Relaxed structures: TiTaW2

One point defect at a time was put into TiTaW2: Ti vacancy; W-on-Ti antisite; H interstitial. The perfect cell has 32 atoms. Its lattice was held, and the atoms relaxed.

TiTaW2 (P4mm), relaxed in r2SCAN:
{"group": "P4mm", "cell": {"a": 3.175, "c": 6.559}, "sites": [["Ta", "1a", 0, 0, 0.9924], ["Ti", "1b", 0.5, 0.5, 0.259], ["W", "1a", 0, 0, 0.5089], ["W", "1b", 0.5, 0.5, 0.7397]]}

A neutral Ti vacancy in TiTaW2 (P4mm), 32-atom cell, relaxed in r2SCAN:
{"group": "I4mm", "cell": {"a": 8.979, "c": 13.117}, "sites": [["Ta", "8d", 0, 0.2381, 0.4955], ["Ta", "8d", 0, 0.254, 0.0078], ["Ti", "2a", 0, 0, 0.8728], ["Ti", "4b", 0, 0.5, 0.3698], ["Ti", "8c", 0.2427, 0.2427, 0.8701], ["W", "2a", 0, 0, 0.1326], ["W", "2a", 0, 0, 0.633], ["W", "4b", 0, 0.5, 0.1293], ["W", "8c", 0.2493, 0.2493, 0.6299], ["W", "8d", 0, 0.2455, 0.2504], ["W", "8d", 0, 0.2514, 0.7443]]}

A neutral Ti vacancy in TiTaW2 (P4mm), 32-atom cell, relaxed in PBEsol:
{"group": "I4mm", "cell": {"a": 8.938, "c": 12.944}, "sites": [["Ta", "8d", 0, 0.2387, 0.4947], ["Ta", "8d", 0, 0.254, 0.0067], ["Ti", "2a", 0, 0, 0.8735], ["Ti", "4b", 0, 0.5, 0.3706], ["Ti", "8c", 0.2433, 0.2433, 0.8707], ["W", "2a", 0, 0, 0.1316], ["W", "2a", 0, 0, 0.6327], ["W", "4b", 0, 0.5, 0.1288], ["W", "8c", 0.2492, 0.2492, 0.6293], ["W", "8d", 0, 0.2457, 0.2512], ["W", "8d", 0, 0.2515, 0.7455]]}

A neutral W-on-Ti antisite in TiTaW2 (P4mm), 32-atom cell, relaxed in r2SCAN:
{"group": "I4mm", "cell": {"a": 8.979, "c": 13.117}, "sites": [["Ta", "8d", 0, 0.249, 0.5013], ["Ta", "8d", 0, 0.2498, 0.0047], ["Ti", "2a", 0, 0, 0.8704], ["Ti", "4b", 0, 0.5, 0.3702], ["Ti", "8c", 0.247, 0.247, 0.8704], ["W", "2a", 0, 0, 0.13], ["W", "2a", 0, 0, 0.3732], ["W", "2a", 0, 0, 0.6294], ["W", "4b", 0, 0.5, 0.1297], ["W", "8c", 0.2499, 0.2499, 0.1303], ["W", "8d", 0, 0.248, 0.248], ["W", "8d", 0, 0.2507, 0.7446]]}

A neutral W-on-Ti antisite in TiTaW2 (P4mm), 32-atom cell, relaxed in PBEsol:
{"group": "I4mm", "cell": {"a": 8.938, "c": 12.944}, "sites": [["Ta", "8d", 0, 0.2493, 0.5007], ["Ta", "8d", 0, 0.2498, 0.0035], ["Ti", "2a", 0, 0, 0.8707], ["Ti", "4b", 0, 0.5, 0.3708], ["Ti", "8c", 0.2475, 0.2475, 0.8711], ["W", "2a", 0, 0, 0.1292], ["W", "2a", 0, 0, 0.3734], ["W", "2a", 0, 0, 0.629], ["W", "4b", 0, 0.5, 0.1292], ["W", "8c", 0.25, 0.25, 0.6296], ["W", "8d", 0, 0.2484, 0.2487], ["W", "8d", 0, 0.2507, 0.7459]]}

A neutral H interstitial in TiTaW2 (P4mm), 32-atom cell, relaxed in r2SCAN:
{"group": "Fmm2", "cell": {"a": 12.699, "b": 12.699, "c": 13.117}, "sites": [["H", "4a", 0, 0, 0.8134], ["Ta", "8c", 0, 0.1246, 0.3844], ["Ta", "8c", 0, 0.1289, 0.8864], ["Ta", "16e", 0.2494, 0.1245, 0.3848], ["Ti", "8d", 0.125, 0, 0.2511], ["Ti", "8d", 0.1291, 0, 0.7497], ["Ti", "16e", 0.1246, 0.2492, 0.2514], ["W", "8c", 0, 0.1251, 0.1266], ["W", "8c", 0, 0.1254, 0.6259], ["W", "8d", 0.125, 0, 0.5109], ["W", "8d", 0.1254, 0, 0.0115], ["W", "16e", 0.1252, 0.2498, 0.5112], ["W", "16e", 0.2499, 0.1249, 0.6266]]}

A neutral H interstitial in TiTaW2 (P4mm), 32-atom cell, relaxed in PBEsol:
{"group": "Fmm2", "cell": {"a": 12.64, "b": 12.64, "c": 12.944}, "sites": [["H", "4a", 0, 0, 0.8116], ["Ta", "8c", 0, 0.1247, 0.3835], ["Ta", "8c", 0, 0.1287, 0.8855], ["Ta", "16e", 0.2495, 0.1247, 0.3836], ["Ti", "8d", 0.1248, 0, 0.2518], ["Ti", "8d", 0.1293, 0, 0.7501], ["Ti", "16e", 0.1248, 0.2493, 0.2522], ["W", "8c", 0, 0.1251, 0.1279], ["W", "8c", 0, 0.1254, 0.6272], ["W", "8d", 0.1249, 0, 0.5103], ["W", "8d", 0.1254, 0, 0.0108], ["W", "16e", 0.1252, 0.2497, 0.5107], ["W", "16e", 0.2499, 0.125, 0.1278]]}
